Relaxed structures: YSc2InN4

Biaxial strain was applied to YSc2InN4 in the (001) plane. Positive strain is tensile. The atoms and the rest of the lattice relaxed, so that the only stress is the imposed one.

YSc2InN4 (P4mm), -0.75% biaxial strain in the (001) plane, relaxed in PBEsol (Quantum ESPRESSO):
{"group": "P4mm", "cell": {"a": 3.24, "c": 9.35}, "sites": [["In", "1a", 0, 0, 0.9854], ["N", "1a", 0, 0, 0.2711], ["N", "1a", 0, 0, 0.7428], ["N", "1b", 0.5, 0.5, 0.5119], ["N", "1b", 0.5, 0.5, 0.9919], ["Sc", "1a", 0, 0, 0.5058], ["Sc", "1b", 0.5, 0.5, 0.7408], ["Y", "1b", 0.5, 0.5, 0.2502]]}

YSc2InN4 (P4mm), -0.75% biaxial strain in the (001) plane, relaxed in r2SCAN (VASP):
{"group": "P4mm", "cell": {"a": 3.268, "c": 9.393}, "sites": [["In", "1a", 0, 0, 0.9873], ["N", "1a", 0, 0, 0.2672], ["N", "1a", 0, 0, 0.7436], ["N", "1b", 0.5, 0.5, 0.5114], ["N", "1b", 0.5, 0.5, 0.9915], ["Sc", "1a", 0, 0, 0.5063], ["Sc", "1b", 0.5, 0.5, 0.7426], ["Y", "1b", 0.5, 0.5, 0.2502]]}

YSc2InN4 (P4mm), -1.5% biaxial strain in the (001) plane, relaxed in PBEsol (Quantum ESPRESSO):
{"group": "P4mm", "cell": {"a": 3.216, "c": 9.423}, "sites": [["In", "1a", 0, 0, 0.9831], ["N", "1a", 0, 0, 0.274], ["N", "1a", 0, 0, 0.7429], ["N", "1b", 0.5, 0.5, 0.5126], ["N", "1b", 0.5, 0.5, 0.9929], ["Sc", "1a", 0, 0, 0.5052], ["Sc", "1b", 0.5, 0.5, 0.7393], ["Y", "1b", 0.5, 0.5, 0.2499]]}

YSc2InN4 (P4mm), -1.5% biaxial strain in the (001) plane, relaxed in r2SCAN (VASP):
{"group": "P4mm", "cell": {"a": 3.244, "c": 9.464}, "sites": [["In", "1a", 0, 0, 0.985], ["N", "1a", 0, 0, 0.2702], ["N", "1a", 0, 0, 0.7437], ["N", "1b", 0.5, 0.5, 0.5121], ["N", "1b", 0.5, 0.5, 0.9923], ["Sc", "1a", 0, 0, 0.5056], ["Sc", "1b", 0.5, 0.5, 0.7411], ["Y", "1b", 0.5, 0.5, 0.2499]]}

YSc2InN4 (P4mm), -2.25% biaxial strain in the (001) plane, relaxed in PBEsol (Quantum ESPRESSO):
{"group": "P4mm", "cell": {"a": 3.191, "c": 9.507}, "sites": [["In", "1a", 0, 0, 0.9804], ["N", "1a", 0, 0, 0.2772], ["N", "1a", 0, 0, 0.743], ["N", "1b", 0.5, 0.5, 0.5136], ["N", "1b", 0.5, 0.5, 0.9942], ["Sc", "1a", 0, 0, 0.5046], ["Sc", "1b", 0.5, 0.5, 0.7375], ["Y", "1b", 0.5, 0.5, 0.2495]]}

YSc2InN4 (P4mm), -2.25% biaxial strain in the (001) plane, relaxed in PBE (VASP):
{"group": "P4mm", "cell": {"a": 3.229, "c": 9.638}, "sites": [["In", "1a", 0, 0, 0.9798], ["N", "1a", 0, 0, 0.2773], ["N", "1a", 0, 0, 0.7426], ["N", "1b", 0.5, 0.5, 0.5138], ["N", "1b", 0.5, 0.5, 0.9952], ["Sc", "1a", 0, 0, 0.5043], ["Sc", "1b", 0.5, 0.5, 0.7367], ["Y", "1b", 0.5, 0.5, 0.2502]]}

YSc2InN4 (P4mm), -2.25% biaxial strain in the (001) plane, relaxed in r2SCAN (VASP):
{"group": "P4mm", "cell": {"a": 3.219, "c": 9.549}, "sites": [["In", "1a", 0, 0, 0.9822], ["N", "1a", 0, 0, 0.2737], ["N", "1a", 0, 0, 0.7439], ["N", "1b", 0.5, 0.5, 0.5131], ["N", "1b", 0.5, 0.5, 0.9935], ["Sc", "1a", 0, 0, 0.5048], ["Sc", "1b", 0.5, 0.5, 0.7392], ["Y", "1b", 0.5, 0.5, 0.2495]]}

YSc2InN4 (P4mm), -2.25% biaxial strain in the (001) plane, other dimensions held, relaxed in PBEsol (Quantum ESPRESSO):
{"group": "P4mm", "cell": {"a": 3.191, "c": 9.282}, "sites": [["In", "1a", 0, 0, 0.9861], ["N", "1a", 0, 0, 0.2712], ["N", "1a", 0, 0, 0.7433], ["N", "1b", 0.5, 0.5, 0.5114], ["N", "1b", 0.5, 0.5, 0.9922], ["Sc", "1a", 0, 0, 0.5054], ["Sc", "1b", 0.5, 0.5, 0.7411], ["Y", "1b", 0.5, 0.5, 0.2493]]}

YSc2InN4 (P4mm), -2.25% biaxial strain in the (001) plane, other dimensions held, relaxed in r2SCAN (VASP):
{"group": "P4mm", "cell": {"a": 3.219, "c": 9.333}, "sites": [["In", "1a", 0, 0, 0.9876], ["N", "1a", 0, 0, 0.2676], ["N", "1a", 0, 0, 0.744], ["N", "1b", 0.5, 0.5, 0.511], ["N", "1b", 0.5, 0.5, 0.9919], ["Sc", "1a", 0, 0, 0.5057], ["Sc", "1b", 0.5, 0.5, 0.7427], ["Y", "1b", 0.5, 0.5, 0.2495]]}
